Relaxed structures: Na3In2CoO6

The amount of N in Na3In2CoO6 was varied, by putting it in place of one O atom (6-fold site) in cells of 36 and 12 atoms. In each cell the atoms and the lattice relaxed.

N substituting for O (6-fold site) in Na3In2CoO6 (C2/m), 5.56% N, spin-polarized, relaxed in PBEsol (VASP):
36
Lattice="-3.1342 3.6343 5.3801 1.5803 -4.5314 5.3801 6.2886 3.6307 5.3939" pbc="T T T"
O 1.556 0.743 1.606
Co 1.571 -0.907 2.701
In 0.005 1.81 2.725
O 0.17 -0.108 3.796
Na 0.01 -1.809 5.393
Na 3.124 -1.763 5.388
Na 1.606 0.865 5.388
Na -0.001 3.629 5.39
O 1.768 -0.794 7.01
O 4.574 -0.812 6.976
O 3.155 1.645 6.976
O -0.141 1.889 6.986
O 6.45 1.909 7.011
O 1.693 4.606 6.977
O 4.554 4.605 6.956
In 0.007 0.011 8.105
Co 3.159 0.009 8.074
In 1.584 2.731 8.065
In 4.725 2.732 8.081
N -0.187 -1.922 9.085
O 4.574 0.826 9.144
O 3.184 -1.616 9.173
O 1.764 0.843 9.173
O -1.571 1.114 9.176
O -0.138 3.55 9.155
O 3.162 3.81 9.176
Na 4.688 -0.848 10.767
Na 3.181 1.762 10.767
Na 1.592 4.548 10.765
Na 4.707 4.561 10.796
Na 3.16 7.239 10.796
O 4.702 2.554 12.336
In 1.594 0.918 13.445
Co 4.771 0.94 13.476
In 3.166 3.638 13.462
O 3.318 1.746 14.556

N substituting for O (6-fold site) in Na3In2CoO6 (C2/m), 16.7% N, spin-polarized, relaxed in PBEsol (VASP):
12
Lattice="-0.0041 5.461 0.0104 4.7273 -2.734 0.0104 -1.5927 -0.9195 -5.4047" pbc="T T T"
Na 1.561 -0.92 -5.377
Na -0.051 1.831 -5.371
Na 3.133 1.769 -5.361
O -0.044 -0.171 -3.816
O 3.292 0.079 -3.773
O 1.403 2.777 -3.805
In 3.152 -1.825 -2.681
In 1.573 0.91 -2.681
Co 0.03 3.66 -2.661
N 1.368 -1.032 -1.696
O 3.33 1.725 -1.584
O 0.009 2.024 -1.594

N substituting for O (6-fold site) in Na3In2CoO6 (C2/m), 16.7% N, spin-polarized, relaxed in r2SCAN (VASP):
12
Lattice="-0.0135 5.4753 0.0123 4.735 -2.7493 0.0123 -1.5953 -0.9211 -5.3632" pbc="T T T"
Na 1.572 -0.92 -5.324
Na -0.053 1.825 -5.325
Na 3.124 1.775 -5.312
O -0.037 -0.157 -3.799
O 3.255 0.052 -3.764
O 1.415 2.78 -3.787
In 3.165 -1.84 -2.661
In 1.572 0.92 -2.661
Co 0.024 3.669 -2.632
N 1.376 -1.033 -1.678
O 3.311 1.73 -1.555
O 0.002 2.01 -1.567
